Relaxed structures: FeCo2InN

In FeCo2InN, every Co atom was replaced by V or Zn. Each began in the structure of FeCo2InN, and the atoms and the lattice relaxed within its symmetry.

FeCo2InN (P4/mmm), spin-polarized, relaxed in AM05 (VASP):
{"group": "P4/mmm", "cell": {"a": 3.791, "c": 3.807}, "sites": [["Co", "2e", 0, 0.5, 0.5], ["Fe", "1a", 0, 0, 0], ["In", "1c", 0.5, 0.5, 0], ["N", "1b", 0, 0, 0.5]]}

FeCo2InN (P4/mmm), spin-polarized, relaxed in r2SCAN (our DFT code) (doubtful):
{"group": "P4/mmm", "cell": {"a": 3.87, "c": 3.813}, "sites": [["Co", "2e", 0, 0.5, 0.5], ["Fe", "1a", 0, 0, 0], ["In", "1c", 0.5, 0.5, 0], ["N", "1b", 0, 0, 0.5]]}

FeCo2InN (P4/mmm), spin-polarized, relaxed in OFR2 (VASP) (doubtful):
{"group": "P4/mmm", "cell": {"a": 3.827, "c": 3.825}, "sites": [["Co", "2e", 0, 0.5, 0.5], ["Fe", "1a", 0, 0, 0], ["In", "1c", 0.5, 0.5, 0], ["N", "1b", 0, 0, 0.5]]}

FeCo2InN (P4/mmm), spin-polarized, relaxed in HSE06 (our DFT code) (doubtful):
{"group": "P4/mmm", "cell": {"a": 3.897, "c": 3.794}, "sites": [["Co", "2e", 0, 0.5, 0.5], ["Fe", "1a", 0, 0, 0], ["In", "1c", 0.5, 0.5, 0], ["N", "1b", 0, 0, 0.5]]}

FeV2InN (P4/mmm), spin-polarized, relaxed in AM05 (VASP):
{"group": "P4/mmm", "cell": {"a": 3.947, "c": 3.903}, "sites": [["Fe", "1a", 0, 0, 0], ["In", "1c", 0.5, 0.5, 0], ["N", "1b", 0, 0, 0.5], ["V", "2e", 0, 0.5, 0.5]]}

FeZn2InN (P4/mmm), spin-polarized, not the ground state, unstable to distortion according to a learned potential, relaxed in AM05 (VASP):
{"group": "P4/mmm", "cell": {"a": 4.337, "c": 3.63}, "sites": [["Fe", "1a", 0, 0, 0], ["In", "1c", 0.5, 0.5, 0], ["N", "1b", 0, 0, 0.5], ["Zn", "2e", 0, 0.5, 0.5]]}

FeZn2InN (P4/mmm), spin-polarized, not the ground state, unstable to distortion according to a learned potential, relaxed in HSE06 (our DFT code) (doubtful):
{"group": "P4/mmm", "cell": {"a": 4.467, "c": 3.873}, "sites": [["Fe", "1a", 0, 0, 0], ["In", "1c", 0.5, 0.5, 0], ["N", "1b", 0, 0, 0.5], ["Zn", "2e", 0, 0.5, 0.5]]}

FeV2InN (P4/mmm), held on the lattice of FeCo2InN, spin-polarized, relaxed in PBEsol (our DFT code):
{"group": "P4/mmm", "cell": {"a": 3.797, "c": 3.808}, "sites": [["Fe", "1a", 0, 0, 0], ["In", "1c", 0.5, 0.5, 0], ["N", "1b", 0, 0, 0.5], ["V", "2e", 0, 0.5, 0.5]]}

FeV2InN (P4/mmm), held on the lattice of FeCo2InN, spin-polarized, relaxed in AM05 (VASP):
{"group": "P4/mmm", "cell": {"a": 3.791, "c": 3.807}, "sites": [["Fe", "1a", 0, 0, 0], ["In", "1c", 0.5, 0.5, 0], ["N", "1b", 0, 0, 0.5], ["V", "2e", 0, 0.5, 0.5]]}

FeV2InN (P4/mmm), held on the lattice of FeCo2InN, spin-polarized, relaxed in r2SCAN (our DFT code):
{"group": "P4/mmm", "cell": {"a": 3.87, "c": 3.813}, "sites": [["Fe", "1a", 0, 0, 0], ["In", "1c", 0.5, 0.5, 0], ["N", "1b", 0, 0, 0.5], ["V", "2e", 0, 0.5, 0.5]]}
